Relaxed structures: Cd3Zn5Se8

One point defect at a time was put into Cd3Zn5Se8: Cd-on-Zn antisite (site 1 of 5); Zn vacancy (site 5 of 5). The perfect cell has 32 atoms. Its lattice was held, and the atoms relaxed.

A neutral Cd-on-Zn antisite (site 1 of 5) in Cd3Zn5Se8 (Pmm2), 32-atom cell, relaxed in r2SCAN:
32
Lattice="-4.1077 4.1077 0 4.1077 4.1077 0 0 -4.1077 -23.6002" pbc="T T T"
Zn 0 0 -23.59
Se -1.953 0 -22.113
Se 1.953 0 -22.113
Zn -2.054 2.054 -20.76
Zn 2.054 2.054 -20.76
Se 0 -2.083 -19.409
Se 0 2.083 -19.409
Cd 0 0 -17.811
Cd 0 4.108 -17.736
Se -2.033 0 -16.145
Se 2.033 0 -16.145
Cd -2.054 2.054 -14.516
Cd 2.054 2.054 -14.516
Se 0 -2.056 -12.88
Se 0 2.056 -12.88
Zn 0 0 -11.534
Zn 0 4.108 -11.527
Se -2.056 4.108 -10.171
Se 2.056 4.108 -10.171
Zn -2.054 2.054 -8.813
Zn 2.054 2.054 -8.813
Se 0 2.059 -7.455
Se 0 6.156 -7.455
Zn 0 0 -6.108
Zn 0 4.108 -6.084
Se -2.066 4.108 -4.746
Se 2.066 4.108 -4.746
Cd -2.054 2.054 -3.11
Cd 2.054 2.054 -3.11
Se 0 2.17 -1.481
Se 0 6.045 -1.481
Cd 0 0 -0.013

A neutral Cd-on-Zn antisite (site 1 of 5) in Cd3Zn5Se8 (Pmm2), 32-atom cell, relaxed in PBEsol:
32
Lattice="-4.0843 4.0843 0 4.0843 4.0843 0 0 -4.0843 -23.3942" pbc="T T T"
Zn 0 0 -23.384
Se -1.945 0 -21.919
Se 1.945 0 -21.919
Zn -2.042 2.042 -20.575
Zn 2.042 2.042 -20.575
Se 0 -2.072 -19.233
Se 0 2.072 -19.233
Cd 0 0 -17.654
Cd 0 4.084 -17.577
Se -2.02 0 -16.006
Se 2.02 0 -16.006
Cd -2.042 2.042 -14.397
Cd 2.042 2.042 -14.397
Se 0 -2.045 -12.779
Se 0 2.045 -12.779
Zn 0 0 -11.442
Zn 0 4.084 -11.435
Se -2.044 4.084 -10.087
Se 2.044 4.084 -10.087
Zn -2.042 2.042 -8.738
Zn 2.042 2.042 -8.738
Se 0 2.048 -7.388
Se 0 6.12 -7.388
Zn 0 0 -6.05
Zn 0 4.084 -6.023
Se -2.054 4.084 -4.696
Se 2.054 4.084 -4.696
Cd -2.042 2.042 -3.079
Cd 2.042 2.042 -3.079
Se 0 2.155 -1.468
Se 0 6.013 -1.468
Cd 0 0 -0.013

A neutral Zn vacancy (site 5 of 5) in Cd3Zn5Se8 (Pmm2), 32-atom cell, spin-polarized, relaxed in r2SCAN:
31
Lattice="-4.1077 4.1077 0 4.1077 4.1077 0 0 -4.1077 -23.6002" pbc="T T T"
Se -2.055 0 -22.266
Se 2.055 0 -22.266
Zn -2.054 2.054 -20.886
Zn 2.054 2.054 -20.886
Se 0 -2.054 -19.499
Se 0 2.054 -19.499
Cd 0 0 -17.839
Cd 0 4.108 -17.838
Se -2.053 0 -16.175
Se 2.053 0 -16.175
Cd -2.054 2.054 -14.519
Cd 2.054 2.054 -14.519
Se 0 -2.058 -12.851
Se 0 2.058 -12.851
Zn 0 0 -11.474
Zn 0 4.108 -11.457
Se -2.062 4.108 -10.094
Se 2.062 4.108 -10.094
Zn -2.054 2.054 -8.671
Zn 2.054 2.054 -8.671
Se 0 2.109 -7.357
Se 0 6.106 -7.357
Zn 0 4.108 -5.925
Se -2.133 4.108 -4.767
Se 2.133 4.108 -4.767
Cd -2.054 2.054 -3.136
Cd 2.054 2.054 -3.136
Se 0 2.057 -1.432
Se 0 6.158 -1.432
Zn 0 0 -0.07
Zn 0 4.108 -0.064

A neutral Zn vacancy (site 5 of 5) in Cd3Zn5Se8 (Pmm2), 32-atom cell, spin-polarized, relaxed in PBEsol:
31
Lattice="-4.0843 4.0843 0 4.0843 4.0843 0 0 -4.0843 -23.3942" pbc="T T T"
Se -2.045 0 -22.091
Se 2.045 0 -22.091
Zn -2.042 2.042 -20.71
Zn 2.042 2.042 -20.71
Se 0 -2.042 -19.328
Se 0 2.042 -19.328
Cd 0 0 -17.676
Cd 0 4.084 -17.677
Se -2.042 0 -16.026
Se 2.042 0 -16.026
Cd -2.042 2.042 -14.381
Cd 2.042 2.042 -14.381
Se 0 -2.042 -12.724
Se 0 2.042 -12.724
Zn 0 0 -11.339
Zn 0 4.084 -11.341
Se -2.041 4.084 -9.97
Se 2.041 4.084 -9.97
Zn -2.042 2.042 -8.55
Zn 2.042 2.042 -8.55
Se 0 2.02 -7.227
Se 0 6.148 -7.227
Zn 0 4.084 -5.915
Se -2.147 4.084 -4.776
Se 2.147 4.084 -4.776
Cd -2.042 2.042 -3.153
Cd 2.042 2.042 -3.153
Se 0 2.049 -1.461
Se 0 6.119 -1.461
Zn 0 0 -0.103
Zn 0 4.084 -0.088
